Relaxed structures: NiAlP

In NiAlP, every P atom was replaced by As or Sb. Each began in the structure of NiAlP, and the atoms and the lattice relaxed within its symmetry.

NiAlP (F-43m), relaxed in SG4 (VASP):
{"group": "F-43m", "cell": {"a": 5.419}, "sites": [["Al", "4c", 0.25, 0.25, 0.25], ["Ni", "4a", 0, 0, 0], ["P", "4d", 0.25, 0.25, 0.75]]}

NiAlP (F-43m), relaxed in SCAN (VASP):
{"group": "F-43m", "cell": {"a": 5.412}, "sites": [["Al", "4c", 0.25, 0.25, 0.25], ["Ni", "4a", 0, 0, 0], ["P", "4d", 0.25, 0.25, 0.75]]}

NiAlP (F-43m), relaxed in HSE06 (our DFT code):
{"group": "F-43m", "cell": {"a": 5.42}, "sites": [["Al", "4c", 0.25, 0.25, 0.25], ["Ni", "4a", 0, 0, 0], ["P", "4d", 0.25, 0.25, 0.75]]}

NiAlP (F-43m), relaxed in HISS (our DFT code):
{"group": "F-43m", "cell": {"a": 5.389}, "sites": [["Al", "4c", 0.25, 0.25, 0.25], ["Ni", "4a", 0, 0, 0], ["P", "4d", 0.25, 0.25, 0.75]]}

NiAlAs (F-43m), relaxed in PBEsol (VASP):
{"group": "F-43m", "cell": {"a": 5.615}, "sites": [["Al", "4c", 0.25, 0.25, 0.25], ["As", "4d", 0.25, 0.25, 0.75], ["Ni", "4a", 0, 0, 0]]}

NiAlAs (F-43m), relaxed in SCAN (VASP):
{"group": "F-43m", "cell": {"a": 5.588}, "sites": [["Al", "4c", 0.25, 0.25, 0.25], ["As", "4d", 0.25, 0.25, 0.75], ["Ni", "4a", 0, 0, 0]]}

NiAlAs (F-43m), relaxed in HSE06 (our DFT code):
{"group": "F-43m", "cell": {"a": 5.6}, "sites": [["Al", "4c", 0.25, 0.25, 0.25], ["As", "4d", 0.25, 0.25, 0.75], ["Ni", "4a", 0, 0, 0]]}

NiAlAs (F-43m), relaxed in HISS (our DFT code):
{"group": "F-43m", "cell": {"a": 5.569}, "sites": [["Al", "4c", 0.25, 0.25, 0.25], ["As", "4d", 0.25, 0.25, 0.75], ["Ni", "4a", 0, 0, 0]]}

NiAlAs (F-43m), relaxed in LDA (CP2K):
{"group": "F-43m", "cell": {"a": 5.555}, "sites": [["Al", "4c", 0.25, 0.25, 0.25], ["As", "4d", 0.25, 0.25, 0.75], ["Ni", "4a", 0, 0, 0]]}

NiAlSb (F-43m), relaxed in PBEsol (VASP):
{"group": "F-43m", "cell": {"a": 5.903}, "sites": [["Al", "4c", 0.25, 0.25, 0.25], ["Ni", "4a", 0, 0, 0], ["Sb", "4d", 0.25, 0.25, 0.75]]}

NiAlSb (F-43m), relaxed in SG4 (VASP):
{"group": "F-43m", "cell": {"a": 5.895}, "sites": [["Al", "4c", 0.25, 0.25, 0.25], ["Ni", "4a", 0, 0, 0], ["Sb", "4d", 0.25, 0.25, 0.75]]}

NiAlSb (F-43m), relaxed in LDA (GPAW):
{"group": "F-43m", "cell": {"a": 5.842}, "sites": [["Al", "4c", 0.25, 0.25, 0.25], ["Ni", "4a", 0, 0, 0], ["Sb", "4d", 0.25, 0.25, 0.75]]}

NiAlSb (F-43m), relaxed in SCAN (VASP):
{"group": "F-43m", "cell": {"a": 5.89}, "sites": [["Al", "4c", 0.25, 0.25, 0.25], ["Ni", "4a", 0, 0, 0], ["Sb", "4d", 0.25, 0.25, 0.75]]}

NiAlSb (F-43m), relaxed in HSE06 (our DFT code):
{"group": "F-43m", "cell": {"a": 5.898}, "sites": [["Al", "4c", 0.25, 0.25, 0.25], ["Ni", "4a", 0, 0, 0], ["Sb", "4d", 0.25, 0.25, 0.75]]}

NiAlSb (F-43m), relaxed in HISS (our DFT code):
{"group": "F-43m", "cell": {"a": 5.862}, "sites": [["Al", "4c", 0.25, 0.25, 0.25], ["Ni", "4a", 0, 0, 0], ["Sb", "4d", 0.25, 0.25, 0.75]]}

NiAlAs (F-43m), held on the lattice of NiAlP, spin-polarized, relaxed in r2SCAN (our DFT code):
{"group": "F-43m", "cell": {"a": 5.431}, "sites": [["Al", "4c", 0.25, 0.25, 0.25], ["As", "4d", 0.25, 0.25, 0.75], ["Ni", "4a", 0, 0, 0]]}

NiAlAs (F-43m), held on the lattice of NiAlP, spin-polarized, relaxed in PBEsol (VASP):
{"group": "F-43m", "cell": {"a": 5.427}, "sites": [["Al", "4c", 0.25, 0.25, 0.25], ["As", "4d", 0.25, 0.25, 0.75], ["Ni", "4a", 0, 0, 0]]}

NiAlAs (F-43m), held on the lattice of NiAlP, spin-polarized, relaxed in SCAN (VASP):
{"group": "F-43m", "cell": {"a": 5.413}, "sites": [["Al", "4c", 0.25, 0.25, 0.25], ["As", "4d", 0.25, 0.25, 0.75], ["Ni", "4a", 0, 0, 0]]}

NiAlAs (F-43m), held on the lattice of NiAlP, spin-polarized, relaxed in LDA (CP2K):
{"group": "F-43m", "cell": {"a": 5.371}, "sites": [["Al", "4c", 0.25, 0.25, 0.25], ["As", "4d", 0.25, 0.25, 0.75], ["Ni", "4a", 0, 0, 0]]}
